KMnS2 (C2/c)

The starting structure is that of KFeSe2 (C2/c), with Se replaced by S and Fe replaced by Mn.

Structure relaxed by PBE in the program Quantum ESPRESSO. Also run on that structure: the hybrid HSE06 (VASP) and LDA (GPAW). Relaxed separately: the machine-learned potential SevenNet-0.

Computing times, on virtual CPUs of a shared server
Method | k-points | One run
PBE (Quantum ESPRESSO) | 4×4×5 | 2.3 min on 8 CPUs
LDA (GPAW) | 4×4×5 | not given
HSE06 (VASP) | 2×2×3 | not given
SevenNet-0 | n/a | under 1 s on 1 CPU
One run is the wall time to compute the 8-atom cell from scratch, at fixed geometry with those k-points, plus any analysis of its bands, orbitals and charges, which differs between methods.

The HSE06 k-mesh misses a band edge, which was reached by a step of 0.14 eV along the PBE bands. The formation energy's elemental references include antiferromagnetic fcc Mn and the S8 molecule. Bulk KMnS2 was computed with parallel spins. At its relaxed geometry under PBE, one antiparallel start ends about 25 meV per magnetic atom higher, and no other order was tried.

The crystal is monoclinic (C2/c). Its primitive cell in POSCAR format:
KMnS2
1.0
3.5538 -5.7366 0.0354
3.5538 5.7366 0.0354
-1.9993 0 4.8412
S K Mn
4 2 2
Direct
0.0835 0.2958 0.0988
0.7042 0.9165 0.4012
0.9165 0.7042 0.9012
0.2958 0.0835 0.5988
0.3561 0.6439 0.75
0.6439 0.3561 0.25
0.9986 0.0014 0.75
0.0014 0.9986 0.25

K has 8 S at 3.33 to 3.52 Å.

Property | Method and value
Band gap (eV) | PBE gives 0.19, HSE06 gives 0.70, LDA gives 0.00
Formation energy (eV/atom) | PBE gives −0.911, SevenNet-0 gives −0.878
Spin moment per atom (μB) | PBE gives 0.50, HSE06 gives 0.50, LDA gives 0.49
Volume per atom (Å³) | PBE gives 24.78, SevenNet-0 gives 24.99
Bulk modulus (GPa) | SevenNet-0 gives 9
Shear modulus (GPa) | SevenNet-0 gives 3

The PBE gap is so narrow that the bands may be crossed or inverted.

At 0 K, PBE in the program VASP finds no imaginary vibration at the zone centre.